Trigonal SnPb3STe3 from first principles

This crystal was derived from MgCd3STe3 (P3m1; itself made from CdTe by substitution) by replacing Mg by Sn, then replacing Cd by Pb.

VASP relaxed the cell in PBEsol, with PBE PAW potentials (S, Sn_d, Te, Pb_d), a 500 eV cutoff, Gaussian smearing of 0.1 eV. That geometry also served for the hybrid HSE06 (VASP).

Computing times, on virtual CPUs of a shared AMD EPYC server
Method | k-points | One run
PBEsol (VASP) | 10×10×3 | 3.3 min on 2 CPUs
r2SCAN (VASP) | 10×10×3 | 2.4 min on 12 CPUs
TM (VASP) | 10×10×3 | 1.8 min on 16 CPUs
mBEEF (VASP) | 10×10×3 | 3.7 min on 8 CPUs
Hartree-Fock (VASP) | 5×5×2 | 1.8 h on 16 CPUs
HSE06 (VASP) | 6×6×2 | 45 min on 16 CPUs
One run is the wall time to compute the 8-atom cell from scratch, at fixed geometry with those k-points, plus any analysis of its bands, orbitals and charges, which differs between methods. Semilocal runs correct the energies, forces and stresses of Hartree-Fock (VASP) for a coarse k-mesh, and a single run's time leaves them out.

The cell's proportions changed by 26% as it relaxed. A machine-learned potential finds that this structure, once disturbed, distorts and gains at least 118 meV per atom. The relaxed crystal lies within 0.1 Å of the higher symmetry P-6m2. In a test of crystals so near a higher symmetry, about one in twenty had stopped over 1 meV per atom short of its minimum. Spin-orbit coupling is left out of the properties listed below, though the crystal holds Pb and Te. The formation energy's elemental references include the S8 molecule. A review of the runs doubts the band gap and harmonic-mean electron mass from r2SCAN (VASP) and mBEEF (VASP), as this method may have relaxed the cell to another structure than the given one.

{"space_group": "P3m1 (No. 156)", "abc_angstrom": [5.332, 5.332, 12.606], "angles": [90, 90, 120], "sites": [["Sn", "1b", 0.3333, 0.6667, 0.2188], ["S", "1a", 0, 0, 0.2177], ["Pb", "1a", 0, 0, 0.9891], ["Pb", "1a", 0, 0, 0.4562], ["Pb", "1b", 0.3333, 0.6667, 0.7191], ["Te", "1b", 0.3333, 0.6667, 0.4623], ["Te", "1a", 0, 0, 0.7161], ["Te", "1b", 0.3333, 0.6667, 0.9708]]}

At 0 K, the machine-learned potential SevenNet-l3i5 finds it unstable, with imaginary vibration at the zone centre (down to 51i cm⁻¹).

Property | PBEsol | HSE06
Band gap (eV) | 0.55 | 1.01
Formation energy (eV/atom) | −0.196 | n/a
Volume per atom (Å³) | 38.80 | n/a
Harmonic-mean electron mass (m_e) | 0.257 | n/a

In PBEsol the gap is direct; the valence edge is mainly Te p and Pb s; the conduction edge is mainly Pb p and Sn p. Hartree-Fock typically makes a semiconductor's gap 5.9 eV too wide. Hartree-Fock in the program VASP disagrees on the band gap, giving 5.13 eV. mBEEF in the program VASP disagrees on the harmonic-mean electron mass, giving 0.936 m_e.